Crystal record: Ti3AuN2 (P63/mmc)

The starting structure is a calculated one from the Open Quantum Materials Database.

How was it computed?
The geometry is from r2SCAN (our DFT code, 500 eV cutoff) under symmetry constraints. Values from PBEsol (our DFT code) follow a separate relaxation.

Computing times, on virtual CPUs of a shared Intel Xeon server
Method | k-points | One run
r2SCAN (our DFT code) | 12×12×2 | 79 s on 1 CPU
PBEsol (our DFT code) | 12×12×2 | 48 s on 1 CPU
r2SCAN-L (VASP) | 12×12×2 | not given
MS2 (VASP) | 12×12×2 | not given
HSE06 (our DFT code) | 11×11×2 | 86 s on 6 CPUs
HISS+SOC (our DFT code) | 11×11×2 | 3.8 min on 16 CPUs
One run is the wall time to compute the 12-atom cell from scratch, at fixed geometry with those k-points, plus any analysis of its bands, orbitals and charges, which differs between methods.

The resistivity is only the part that phonons cause in a perfect, ordered crystal, by the Boltzmann equation with harmonic phonons and no thermal expansion. In tests, half of 74 compounds measured 1.1 to 2 times r2SCAN's value, or 1.2 to 2.1 times PBEsol's, in part from their defects. A quarter measured more, carbides often several times as much, and a few about a third less than was computed. Spin-orbit coupling is left out, and can matter with Au: in tests with Ta, W, Re, Ir and Pt, leaving it out put the resistivity 4 to 36% low. With a mean free path under about 3 nm a real metal's resistivity begins to saturate. That is left out, and may be why PBEsol puts titanium's and vanadium's about 25% high. Vanadium's is 60% high in r2SCAN, which makes its coupling too strong. The mean over directions is the inverse of the mean conductivity, and is near a polycrystal's value.

Where are the atoms?
The crystal is hexagonal, P63/mmc (No. 194), with a = 3.037 Å, c = 18.160 Å. Its sites are N 4f (2/3, 1/3, 0.0688); Ti 2a (0, 0, 0), 4f (1/3, 2/3, 0.1270); Au 2b (0, 0, 1/4).

What does the calculation predict?
Formation energy (eV/atom): r2SCAN gives −1.458, PBEsol gives −1.457
Volume per atom (Å³): r2SCAN gives 12.09, PBEsol gives 11.83
Resistivity from phonons at 300 K (mean over directions), in μΩ cm: r2SCAN gives 42.5, PBEsol gives 39.3
Bulk modulus (GPa): PBEsol gives 216

It has no band gap in r2SCAN, and the states at the Fermi level are mainly Ti d. It has none in HSE06 or HISS+SOC either.

What is known of its stability?
At 0 K, r2SCAN finds no imaginary vibration in a supercell of 600 atoms.